Relaxed structures: KH8N3

The amount of P in KH8N3 was varied, by putting it in place of one N atom (3-fold site) in cells of 72, 48 and 24 atoms. In each cell the atoms and the lattice relaxed.

KH8N3 (C2221), relaxed in HSE06 (our DFT code):
{"group": "C222_1", "cell": {"a": 7.129, "b": 9.953, "c": 6.691}, "sites": [["H", "8c", 0.1086, 0.4954, 0.3819], ["H", "8c", 0.1356, 0.3461, 0.9807], ["H", "8c", 0.2194, 0.2803, 0.4504], ["H", "8c", 0.2449, 0.1637, 0.2766], ["K", "4b", 0, 0.0601, 0.75], ["N", "4a", 0.1991, 0.5, 0.5], ["N", "8c", 0.2358, 0.1789, 0.4267]]}

KH8N3 (C2221), relaxed in optB88-vdW (CP2K):
{"group": "C222_1", "cell": {"a": 6.82, "b": 9.819, "c": 6.543}, "sites": [["H", "8c", 0.0839, 0.4969, 0.3778], ["H", "8c", 0.1319, 0.3425, 0.9777], ["H", "8c", 0.2101, 0.2842, 0.4438], ["H", "8c", 0.2458, 0.1652, 0.2645], ["K", "4b", 0, 0.0596, 0.75], ["N", "4a", 0.1798, 0.5, 0.5], ["N", "8c", 0.2315, 0.1803, 0.4197]]}

P substituting for N (3-fold site) in KH8N3 (C2221), 8.33% P, relaxed in HSE06 (our DFT code):
48
Lattice="7.4333 0.0154 -0.2795 -3.4669 -5.0572 -6.6202 -3.4481 5.2329 -6.771" pbc="T T T"
K 0.761 -0.425 -11.824
H -2.17 -0.291 -11.213
H -4.258 1.886 -10.956
N -1.606 -0.203 -10.365
H -1.779 2.376 -9.919
H -4.166 -1.385 -9.682
H -2.302 0.175 -9.719
H 2.09 -2.45 -9.586
N 2.337 -1.462 -9.562
H -1.434 -1.52 -8.648
H 2.429 -1.202 -8.576
K 0.344 0.616 -8.496
H 2.346 3.121 -8.113
H -1.159 -2.818 -7.657
N -1.313 -1.807 -7.669
H -0.23 4.645 -7.49
H 3.247 0.246 -7.358
H -2.211 -1.652 -7.221
N 2.508 3.153 -7.107
H 1.392 -3.725 -6.875
H 2.535 2.165 -6.818
N 2.524 0.001 -6.681
H -1.291 2.941 -6.663
H 1.659 3.539 -6.707
H 2.474 -2.542 -6.548
H -0.996 -4.631 -6.381
N 2.295 -3.541 -6.447
N -1.231 1.963 -6.362
H -2.182 1.63 -6.248
H 3.087 -0.354 -5.905
H 2.183 -3.743 -5.453
K 0.311 -0.959 -5.391
H -0.795 1.963 -5.445
H 1.746 1.316 -4.971
H -2.53 -2.391 -4.855
N 1.307 1.575 -4.082
H 1.433 2.588 -3.969
P 5.51 -2.666 -3.877
H 4.084 1.031 -3.938
H 2.908 -1.893 -3.515
H 4.856 -0.282 -3.382
H 1.894 1.152 -3.369
N 1.944 -1.878 -3.198
N 4.566 0.665 -3.125
H 3.858 0.569 -2.394
H 1.972 -1.499 -2.251
K -0.136 0.263 -1.718
N 2.337 -0.08 -0.637

P substituting for N (3-fold site) in KH8N3 (C2221), 8.33% P, relaxed in PBEsol (our DFT code):
48
Lattice="7.1673 0.1306 -0.2825 -3.4148 -4.8782 -6.4621 -3.2313 4.9556 -6.6239" pbc="T T T"
K 0.682 -0.455 -11.552
H -2.261 -0.197 -11.007
H -3.945 1.725 -10.79
N -1.691 -0.129 -10.147
H -1.648 2.231 -9.738
H -2.412 0.192 -9.48
H -4.044 -1.475 -9.428
H 1.885 -2.384 -9.3
N 2.196 -1.394 -9.268
H -1.45 -1.438 -8.52
H 2.345 -1.146 -8.267
K 0.316 0.635 -8.319
H 2.394 2.945 -8.089
H -1.118 -2.757 -7.52
N -1.305 -1.733 -7.53
H 0.062 4.436 -7.276
H -2.215 -1.605 -7.066
H 3.362 0.174 -7.113
N 2.539 2.989 -7.064
H 1.198 -3.505 -6.724
H 2.537 1.987 -6.744
H 1.68 3.406 -6.685
N 2.566 -0.012 -6.482
H -1.15 2.897 -6.514
H 2.329 -2.332 -6.375
N 2.106 -3.339 -6.264
H -1.002 -4.43 -6.185
N -1.124 1.916 -6.155
H -2.096 1.619 -6.008
H 3.054 -0.369 -5.643
H 1.95 -3.529 -5.258
K 0.241 -0.828 -5.277
H -0.651 1.94 -5.239
H -2.425 -2.24 -4.87
H 1.758 1.341 -4.927
N 1.278 1.627 -4.049
P 5.256 -2.543 -3.88
H 3.872 1.001 -3.898
H 1.43 2.658 -3.927
H 2.833 -1.729 -3.461
H 4.709 -0.274 -3.297
H 1.833 1.184 -3.303
N 1.865 -1.728 -3.111
N 4.382 0.688 -3.064
H 3.671 0.587 -2.309
H 1.935 -1.385 -2.133
K -0.113 0.281 -1.675
N 2.384 -0.032 -0.641

P substituting for N (3-fold site) in KH8N3 (C2221), 8.33% P, relaxed in r2SCAN (our DFT code):
48
Lattice="7.1105 0.0656 -0.2139 -3.4059 -5.0078 -6.5355 -3.3188 5.1156 -6.6699" pbc="T T T"
K 0.605 -0.492 -11.644
H -2.338 -0.191 -11.04
H -4.023 1.821 -10.946
N -1.751 -0.17 -10.201
H -1.794 2.351 -9.745
H -4.055 -1.411 -9.576
H -2.431 0.175 -9.516
H 1.925 -2.475 -9.404
N 2.144 -1.48 -9.356
H -1.51 -1.542 -8.514
H 2.277 -1.245 -8.367
K 0.244 0.578 -8.357
H 2.091 3.078 -8.012
H -1.187 -2.812 -7.494
N -1.359 -1.802 -7.532
H -0.088 4.568 -7.308
H 3.221 0.217 -7.243
H -2.252 -1.65 -7.07
N 2.316 3.102 -7.016
H 1.145 -3.596 -6.713
H 2.401 2.109 -6.742
N 2.508 0.01 -6.539
H -1.255 2.851 -6.495
H 1.48 3.446 -6.549
H 2.272 -2.439 -6.404
N 2.061 -3.434 -6.298
H -0.959 -4.6 -6.182
N -1.249 1.881 -6.153
H -2.219 1.581 -6.083
H 3.078 -0.357 -5.772
H 1.953 -3.631 -5.3
K 0.217 -0.814 -5.284
H -0.867 1.914 -5.21
H 4.582 -2.436 -5.096
H 1.718 1.362 -4.871
N 1.258 1.636 -3.996
H 3.888 0.973 -3.934
H 1.352 2.659 -3.909
P -1.87 -2.774 -3.647
H 2.767 -1.792 -3.435
H 4.657 -0.344 -3.374
H 1.85 1.253 -3.263
N 1.817 -1.787 -3.072
N 4.391 0.617 -3.126
H 3.704 0.544 -2.369
H 1.903 -1.47 -2.103
K -0.12 0.261 -1.678
N 2.324 -0.089 -0.533

P substituting for N (3-fold site) in KH8N3 (C2221), 8.33% P, relaxed in optB88-vdW (CP2K):
48
Lattice="6.9965 0.0427 -0.1439 -3.3991 -5.0108 -6.527 -3.3441 5.0952 -6.6263" pbc="T T T"
H -4.35 0.425 -12.692
K 0.384 -0.619 -11.509
H -2.563 -0.125 -10.891
N -1.94 -0.164 -10.066
H -1.892 2.288 -9.616
H -4.13 -1.417 -9.539
H 1.78 -2.56 -9.274
H -2.598 0.151 -9.332
N 1.955 -1.546 -9.234
H -1.51 3.585 -8.61
H -1.566 -1.578 -8.433
K 0.136 0.584 -8.266
H 2.103 -1.299 -8.239
H 2.076 3.006 -8.09
H -1.159 -2.847 -7.41
N -1.356 -1.83 -7.449
H 3.194 0.136 -7.214
H -0.041 4.585 -7.165
N 2.246 3.059 -7.072
H -2.239 -1.696 -6.939
H 2.365 2.064 -6.772
H 1.351 3.361 -6.664
H 1.016 -3.568 -6.62
N 2.497 0.018 -6.462
H -1.297 2.857 -6.413
H 2.172 -2.422 -6.291
N 1.947 -3.427 -6.202
H -2.302 1.571 -6.056
N -1.317 1.869 -6.078
H 3.082 -0.364 -5.7
H 1.834 -3.639 -5.197
K 0.165 -0.765 -5.18
H 4.364 -2.56 -5.119
H -0.977 1.893 -5.108
H 1.715 1.432 -4.858
H -0.737 -3.26 -4.406
N 1.257 1.689 -3.965
H 3.876 0.856 -3.924
H 1.274 2.73 -3.881
P -1.941 -2.862 -3.757
H 2.643 -1.756 -3.379
H 4.617 -0.477 -3.327
H 1.907 1.364 -3.241
N 4.372 0.509 -3.095
N 1.704 -1.805 -2.968
H 3.67 0.464 -2.335
K -0.06 0.348 -1.612
N 2.351 -0.127 -0.46
